Relaxed structures: PbBi4Te7

One point defect at a time was put into PbBi4Te7: Te vacancy (site 3 of 4); Pb-on-Bi antisite (site 1 of 2). The perfect cell has 36 atoms. Its lattice was held, and the atoms relaxed.

PbBi4Te7 (P-3m1), relaxed in PBE+D3(BJ) (Quantum ESPRESSO):
{"group": "P-3m1", "cell": {"a": 4.412, "c": 23.778}, "sites": [["Bi", "2d", "1/3", "2/3", 0.1666], ["Bi", "2d", "1/3", "2/3", 0.4155], ["Pb", "1a", 0, 0, 0], ["Te", "1b", 0, 0, 0.5], ["Te", "2c", 0, 0, 0.2389], ["Te", "2d", "1/3", "2/3", 0.6572], ["Te", "2d", "1/3", "2/3", 0.918]]}

A neutral Te vacancy (site 3 of 4) in PbBi4Te7 (P-3m1), 36-atom cell, relaxed in PBE+D3(BJ) (Quantum ESPRESSO):
{"group": "P31m", "cell": {"a": 7.643, "c": 23.778}, "sites": [["Bi", "3c", 0, 0.3058, 0.8307], ["Bi", "3c", 0, 0.3339, 0.5872], ["Bi", "3c", 0, 0.6647, 0.1655], ["Bi", "3c", 0, 0.6656, 0.4172], ["Pb", "1a", 0, 0, 0.9945], ["Pb", "2b", "1/3", "2/3", 0.9998], ["Te", "1a", 0, 0, 0.2366], ["Te", "1a", 0, 0, 0.5021], ["Te", "2b", "1/3", "2/3", 0.2381], ["Te", "2b", "1/3", "2/3", 0.5013], ["Te", "2b", "1/3", "2/3", 0.7642], ["Te", "3c", 0, 0.3325, 0.0797], ["Te", "3c", 0, 0.3334, 0.3441], ["Te", "3c", 0, 0.6581, 0.9149], ["Te", "3c", 0, 0.6711, 0.6598]]}

A neutral Pb-on-Bi antisite (site 1 of 2) in PbBi4Te7 (P-3m1), 36-atom cell, relaxed in PBE+D3(BJ) (Quantum ESPRESSO):
{"group": "P31m", "cell": {"a": 7.643, "c": 23.778}, "sites": [["Bi", "1a", 0, 0, 0.4146], ["Bi", "2b", "1/3", "2/3", 0.1684], ["Bi", "2b", "1/3", "2/3", 0.4153], ["Bi", "3c", 0, 0.6665, 0.5846], ["Bi", "3c", 0, 0.6669, 0.8334], ["Pb", "1a", 0, 0, 0.1667], ["Pb", "3c", 0, 0.3328, 0.0011], ["Te", "1a", 0, 0, 0.6573], ["Te", "1a", 0, 0, 0.9166], ["Te", "2b", "1/3", "2/3", 0.6572], ["Te", "2b", "1/3", "2/3", 0.9172], ["Te", "3c", 0, 0.3337, 0.7607], ["Te", "3c", 0, 0.3337, 0.5001], ["Te", "3c", 0, 0.3381, 0.2399], ["Te", "3c", 0, 0.6632, 0.0805], ["Te", "3c", 0, 0.6673, 0.3426]]}
